Relaxed structures: Ba2CaMnO6

In Ba2CaMnO6, one Mn atom in 4 was replaced by Fe or Ru. All runs used one cell of 40 atoms, in which the atoms and the lattice relaxed.

Ba2CaMnO6 (Fm-3m), spin-polarized, relaxed in PBEsol (VASP):
{"group": "Fm-3m", "cell": {"a": 8.135}, "sites": [["Ba", "8c", 0.25, 0.25, 0.25], ["Ca", "4a", 0, 0, 0], ["Mn", "4b", 0, 0, 0.5], ["O", "24e", 0, 0, 0.2753]]}

Fe substituting for Mn in Ba2CaMnO6 (Fm-3m), 1 in 4, spin-polarized, relaxed in PBEsol (VASP):
{"group": "Pm-3m", "cell": {"a": 8.139}, "sites": [["Ba", "8g", 0.2483, 0.2483, 0.2483], ["Ca", "1b", 0.5, 0.5, 0.5], ["Ca", "3d", 0, 0, 0.5], ["Fe", "1a", 0, 0, 0], ["Mn", "3c", 0, 0.5, 0.5], ["O", "6e", 0, 0, 0.227], ["O", "6f", 0.224, 0.5, 0.5], ["O", "12h", 0, 0.276, 0.5]]}

Ru substituting for Mn in Ba2CaMnO6 (Fm-3m), 1 in 4, spin-polarized, relaxed in PBEsol (VASP):
{"group": "Pm-3m", "cell": {"a": 8.18}, "sites": [["Ba", "8g", 0.2568, 0.2568, 0.2568], ["Ca", "1b", 0.5, 0.5, 0.5], ["Ca", "3d", 0, 0, 0.5], ["Mn", "3c", 0, 0.5, 0.5], ["O", "6e", 0, 0, 0.228], ["O", "6f", 0.2267, 0.5, 0.5], ["O", "12h", 0, 0.2753, 0.5], ["Ru", "1a", 0, 0, 0]]}

Ru substituting for Mn in Ba2CaMnO6 (Fm-3m), 1 in 4, spin-polarized, relaxed in r2SCAN (VASP):
{"group": "Pm-3m", "cell": {"a": 8.271}, "sites": [["Ba", "8g", 0.2569, 0.2569, 0.2569], ["Ca", "1b", 0.5, 0.5, 0.5], ["Ca", "3d", 0, 0, 0.5], ["Mn", "3c", 0, 0.5, 0.5], ["O", "6e", 0, 0, 0.2255], ["O", "6f", 0.227, 0.5, 0.5], ["O", "12h", 0, 0.2741, 0.5], ["Ru", "1a", 0, 0, 0]]}
